Relaxed structures: Al3In

In Al3In, one Al atom in 24 (site 2 of 2) was replaced by Cd, Sn or Pb. All runs used one cell of 32 atoms, in which the atoms and the lattice relaxed.

Al3In (I4/mmm), relaxed in rev-vdW-DF2 (CP2K):
{"group": "I4/mmm", "cell": {"a": 4.225, "c": 8.726}, "sites": [["Al", "2a", 0, 0, 0], ["Al", "4d", 0, 0.5, 0.25], ["In", "2b", 0, 0, 0.5]]}

Cd substituting for Al (site 2 of 2) in Al3In (I4/mmm), 1 in 24, relaxed in PBEsol (our DFT code):
{"group": "I4/mmm", "cell": {"a": 8.356, "c": 17.222}, "sites": [["Al", "2b", 0, 0, 0.5], ["Al", "4c", 0, 0.5, 0], ["Al", "8f", 0.25, 0.25, 0.25], ["Al", "16n", 0, 0.2487, 0.3741], ["Al", "16n", 0, 0.2549, 0.1257], ["Cd", "2a", 0, 0, 0], ["In", "4d", 0, 0.5, 0.25], ["In", "4e", 0, 0, 0.2478], ["In", "8h", 0.2481, 0.2481, 0.5]]}

Cd substituting for Al (site 2 of 2) in Al3In (I4/mmm), 1 in 24, relaxed in rev-vdW-DF2 (CP2K):
{"group": "I4/mmm", "cell": {"a": 8.494, "c": 17.507}, "sites": [["Al", "2b", 0, 0, 0.5], ["Al", "4c", 0, 0.5, 0], ["Al", "8f", 0.25, 0.25, 0.25], ["Al", "16n", 0, 0.2469, 0.3735], ["Al", "16n", 0, 0.2579, 0.1256], ["Cd", "2a", 0, 0, 0], ["In", "4d", 0, 0.5, 0.25], ["In", "4e", 0, 0, 0.2454], ["In", "8h", 0.2475, 0.2475, 0.5]]}

Sn substituting for Al (site 2 of 2) in Al3In (I4/mmm), 1 in 24, relaxed in PBEsol (our DFT code):
{"group": "I4/mmm", "cell": {"a": 8.4, "c": 17.203}, "sites": [["Al", "2b", 0, 0, 0.5], ["Al", "4c", 0, 0.5, 0], ["Al", "8f", 0.25, 0.25, 0.25], ["Al", "16n", 0, 0.245, 0.3723], ["Al", "16n", 0, 0.261, 0.1257], ["In", "4d", 0, 0.5, 0.25], ["In", "4e", 0, 0, 0.2425], ["In", "8h", 0.2427, 0.2427, 0.5], ["Sn", "2a", 0, 0, 0]]}

Sn substituting for Al (site 2 of 2) in Al3In (I4/mmm), 1 in 24, relaxed in rev-vdW-DF2 (CP2K):
{"group": "I4/mmm", "cell": {"a": 8.54, "c": 17.539}, "sites": [["Al", "2b", 0, 0, 0.5], ["Al", "4c", 0, 0.5, 0], ["Al", "8f", 0.25, 0.25, 0.25], ["Al", "16n", 0, 0.2411, 0.3702], ["Al", "16n", 0, 0.2681, 0.1243], ["In", "4d", 0, 0.5, 0.25], ["In", "4e", 0, 0, 0.2356], ["In", "8h", 0.2411, 0.2411, 0.5], ["Sn", "2a", 0, 0, 0]]}

Pb substituting for Al (site 2 of 2) in Al3In (I4/mmm), 1 in 24, relaxed in PBEsol (our DFT code):
{"group": "I4/mmm", "cell": {"a": 8.431, "c": 17.247}, "sites": [["Al", "2a", 0, 0, 0], ["Al", "4c", 0, 0.5, 0], ["Al", "8f", 0.25, 0.25, 0.25], ["Al", "16n", 0, 0.2432, 0.1286], ["Al", "16n", 0, 0.2665, 0.3739], ["In", "4d", 0, 0.5, 0.25], ["In", "4e", 0, 0, 0.2604], ["In", "8h", 0.2407, 0.2407, 0], ["Pb", "2b", 0, 0, 0.5]]}

Pb substituting for Al (site 2 of 2) in Al3In (I4/mmm), 1 in 24, relaxed in r2SCAN (our DFT code):
{"group": "I4/mmm", "cell": {"a": 8.413, "c": 17.214}, "sites": [["Al", "2b", 0, 0, 0.5], ["Al", "4c", 0, 0.5, 0], ["Al", "8f", 0.25, 0.25, 0.25], ["Al", "16n", 0, 0.2438, 0.3719], ["Al", "16n", 0, 0.2662, 0.1267], ["In", "4d", 0, 0.5, 0.25], ["In", "4e", 0, 0, 0.2409], ["In", "8h", 0.2407, 0.2407, 0.5], ["Pb", "2a", 0, 0, 0]]}

Pb substituting for Al (site 2 of 2) in Al3In (I4/mmm), 1 in 24, relaxed in rev-vdW-DF2 (CP2K):
{"group": "I4/mmm", "cell": {"a": 8.579, "c": 17.564}, "sites": [["Al", "2b", 0, 0, 0.5], ["Al", "4c", 0, 0.5, 0], ["Al", "8f", 0.25, 0.25, 0.25], ["Al", "16n", 0, 0.2381, 0.3687], ["Al", "16n", 0, 0.2758, 0.1242], ["In", "4d", 0, 0.5, 0.25], ["In", "4e", 0, 0, 0.2299], ["In", "8h", 0.2393, 0.2393, 0.5], ["Pb", "2a", 0, 0, 0]]}
